Magnetic moments of BaFe3Pb6 (Cmcm)

The starting structure is that of BaRh3Pb6 (Cmcm), with Rh replaced by Fe.

Method
VASP relaxed the atoms and the lattice in PBE, with PBE PAW potentials (Fe_pv, Ba_sv_GW, Pb_d), a 520 eV cutoff, Gaussian smearing of 0.1 eV and 3×3×6 k-points along the computed cell's own vectors. The spins are collinear and spin–orbit coupling is left out, so no moment has an orbital part. An atom's moment is the part within a sphere round it, so the atoms' moments needn't add up to the cell's. In a test, such moments on V to Ni lay typically 0.2 to 0.4 μB from measured ordered moments. In a test, a search of spin orders like the one below ended with antiparallel spins for three in four known antiferromagnets, and with parallel ones for seven in eight ferromagnets.

Computing times, on virtual CPUs of a shared Intel Xeon server
Method | k-points | Work | Runs | Total CPU time
PBE (VASP) | 3×3×6 | 1 cell of 20 atoms, relaxed | 6 | 15 h
A total includes any relaxation, mostly from another method's geometry, and further runs for band edges, spin states, other properties or references, whose cells and meshes can differ.

The PBE formation energy is against the pure elements, each relaxed by the same method, and has no fitted corrections. In a test on known compounds, such values lay typically 0.05 eV per atom from measured enthalpies, and over 0.18 in one case of ten.

Results
Property | Method and value
Net spin moment of the 20-atom cell | PBE gives 13.98 μB
Formation energy | PBE gives 0.106 eV/atom
Volume | PBE gives 26.64 Å³ per atom

In PBE the state given has parallel spins, and no gap or one of under 0.1 eV. Its spins started with sizes of 3 μB on Fe. The crystal was first relaxed from a start with parallel spins, and two other patterns of signs were then tried at that geometry. The first state is the one given. The nearest other had antiparallel spins that don't cancel, with a net moment of 5.45 μB for this cell, and lay 48 meV per atom of Fe above it. An order that wasn't tried may lie lower. The relaxation kept the symmetry of the atoms and their starting spins. Any distortions of under 0.02 Å were then averaged out.

As the formation energy is positive, the crystal is unstable against its elements in this method.

Structure
The crystal is orthorhombic (Cmcm). Its 20-atom cell in POSCAR format:
BaFe3Pb6
1.0
4.5429 -13.9872 0
4.5429 13.9872 0
0 0 4.1923
Fe Ba Pb
6 2 12
Direct
0.9731 0.4326 0.25
0.9744 0.0256 0.25
0.0269 0.5674 0.75
0.0256 0.9744 0.75
0.4326 0.9731 0.75
0.5674 0.0269 0.25
0.5837 0.4163 0.75
0.4163 0.5837 0.25
0.7507 0.8465 0.75
0.8465 0.7507 0.25
0.1535 0.2493 0.75
0.5314 0.8682 0.75
0.1318 0.4686 0.75
0.8682 0.5314 0.25
0.2493 0.1535 0.25
0.752 0.248 0.75
0.248 0.752 0.25
0.1358 0.8642 0.75
0.8642 0.1358 0.25
0.4686 0.1318 0.25

Spin moments in μB, in the same order of atoms:
PBE: 2.51 2.41 2.51 2.41 2.51 2.51 −0.02 −0.02 −0.04 −0.04 −0.04 −0.04 −0.04 −0.04 −0.04 −0.04 −0.04 −0.03 −0.03 −0.04